Hexagonal Fe3Sn2Pb from first principles

Fe3Sn2Pb was modelled from FeSn (P6/mmm) by replacing 33.3% of the Sn by Pb in an ordered pattern.

How was it computed?
Structure relaxed by r2SCAN in our DFT code. Also run on that structure: PBEsol+SOC (VASP). Relaxed separately: the hybrid HSE06 (our DFT code) and PBEsol (our DFT code).

Computing times, on virtual CPUs of a shared AMD EPYC server
Method | k-points | One run
r2SCAN (our DFT code) | 8×8×8 | 2 min on 1 CPU
r2SCAN (VASP) | 8×8×8 | not given
PBEsol (our DFT code) | 8×8×8 | 2.1 min on 1 CPU
PBEsol+SOC (VASP) | 8×8×8 | not given
r2SCAN+rVV10 (our DFT code) | 8×8×8 | 77 s on 1 CPU
HSE06 (our DFT code) | 7×7×7 | 2.6 min on 12 CPUs
RPA@PBEsol (VASP) | n/a | not given
PBEsol+DMFT (w2dynamics) | 10×10×10 | not given
One run is the wall time to compute the 6-atom cell from scratch, at fixed geometry with those k-points, plus any analysis of its bands, orbitals and charges, which differs between methods. The RPA's time for a cell covers about twenty starts of its program, on the primitive cell and several k-meshes, which count as one run. DMFT's k-points and times are for primitive cells, which can have fewer atoms, and one run covers its bands and all the iterations of its loop.

r2SCAN tends to overstate a metal's moments. HSE06 tends to make a metal's bands too wide and its moments too large, so a GGA is often nearer to measurement. The density of states is a broadened average over interpolated bands, and can be 20% or more from the value at the Fermi level itself. The spins were started parallel, and another order may lie lower.

Where are the atoms?
The crystal is hexagonal (P-6m2). Its primitive cell in extended XYZ format, in Å:
6
Lattice="2.6793 4.6406 0 -5.3585 0 0 0 0 4.6217" pbc="T T T"
Fe -2.679 0.056 0
Fe -3.97 2.292 0
Fe -1.388 2.292 0
Sn 0 0 0
Sn -2.679 1.547 2.311
Pb 0 3.094 2.311

What does the calculation predict?
Property | Method and value
Formation energy (eV/atom) | r2SCAN gives 0.163, HSE06 gives 0.089, PBEsol gives 0.101
Spin moment per atom (μB) | r2SCAN gives 1.26, HSE06 gives 1.40, PBEsol gives 0.95, PBEsol+SOC gives 1.10
Volume per atom (Å³) | r2SCAN gives 19.15, HSE06 gives 20.10, PBEsol gives 17.82
Bulk modulus (GPa) | PBEsol gives 98
Density of states at E_F (states/eV per atom) | r2SCAN gives 0.50, HSE06 gives 0.31, PBEsol gives 0.84, PBEsol+SOC gives 0.80
Shear modulus (GPa) | PBEsol gives 53

It has no band gap in r2SCAN, and the states at the Fermi level are mainly Fe d. It has none in HSE06 either. Dynamical mean-field theory (PBEsol+DMFT in w2dynamics; U = 6.6 eV and J = 0.82 eV on Fe d) describes the paramagnet at 600 K. Such results depend on U and J. The paramagnet is a metal whose quasiparticles are damped, so its mass enhancement is rough. It has a mass enhancement of 4.5 and unscreened d moments of up to 1.8 μB.

What is known of its stability?
At 0 K, r2SCAN finds no imaginary vibration at the zone centre. In r2SCAN it is unstable against its elements. The RPA's numerical error is about 5 meV per atom in a crystal with a clear gap and 15 in one without (40 in a magnetic metal), or at times three times that, so it doesn't resolve smaller differences. Its formation energies count from magnetic elements whose own energies can be 0.1 to 0.2 eV per atom off. In RPA@PBEsol (VASP), at the r2SCAN geometry and so with some strain energy, this crystal's formation energy from the elements is 0.051 eV/atom.